Relaxed structures: GaAlP2

Hydrostatic pressure was applied to GaAlP2. The atoms and the lattice relaxed at each pressure.

GaAlP2 (P3m1), relaxed in SCAN (GPAW):
{"group": "P3m1", "cell": {"a": 3.86, "c": 6.356}, "sites": [["Al", "1b", "1/3", "2/3", 0.9996], ["Ga", "1c", "2/3", "1/3", 0.5012], ["P", "1b", "1/3", "2/3", 0.3733], ["P", "1c", "2/3", "1/3", 0.8759]]}

GaAlP2 (P3m1), at 2 GPa, relaxed in PBEsol (VASP):
{"group": "P3m1", "cell": {"a": 3.817, "c": 6.288}, "sites": [["Al", "1b", "1/3", "2/3", 0.9998], ["Ga", "1c", "2/3", "1/3", 0.501], ["P", "1b", "1/3", "2/3", 0.375], ["P", "1c", "2/3", "1/3", 0.8741]]}

GaAlP2 (P3m1), at 2 GPa, relaxed in SCAN (GPAW):
{"group": "P3m1", "cell": {"a": 3.832, "c": 6.314}, "sites": [["Al", "1b", "1/3", "2/3", 0.9997], ["Ga", "1c", "2/3", "1/3", 0.5012], ["P", "1b", "1/3", "2/3", 0.3732], ["P", "1c", "2/3", "1/3", 0.8759]]}

GaAlP2 (P3m1), at 4 GPa, relaxed in PBEsol (VASP):
{"group": "P3m1", "cell": {"a": 3.791, "c": 6.248}, "sites": [["Al", "1b", "1/3", "2/3", 0], ["Ga", "1c", "2/3", "1/3", 0.5011], ["P", "1b", "1/3", "2/3", 0.375], ["P", "1c", "2/3", "1/3", 0.8739]]}

GaAlP2 (P3m1), at 4 GPa, relaxed in SCAN (GPAW):
{"group": "P3m1", "cell": {"a": 3.807, "c": 6.276}, "sites": [["Al", "1b", "1/3", "2/3", 0.9999], ["Ga", "1c", "2/3", "1/3", 0.5012], ["P", "1b", "1/3", "2/3", 0.3731], ["P", "1c", "2/3", "1/3", 0.8758]]}

GaAlP2 (P3m1), at 8 GPa, relaxed in PBEsol (VASP):
{"group": "P3m1", "cell": {"a": 3.744, "c": 6.177}, "sites": [["Al", "1b", "1/3", "2/3", 0.0003], ["Ga", "1c", "2/3", "1/3", 0.5012], ["P", "1b", "1/3", "2/3", 0.375], ["P", "1c", "2/3", "1/3", 0.8736]]}

GaAlP2 (P3m1), at 8 GPa, relaxed in SCAN (GPAW):
{"group": "P3m1", "cell": {"a": 3.763, "c": 6.205}, "sites": [["Al", "1b", "1/3", "2/3", 0.9991], ["Ga", "1c", "2/3", "1/3", 0.5022], ["P", "1b", "1/3", "2/3", 0.3725], ["P", "1c", "2/3", "1/3", 0.8762]]}
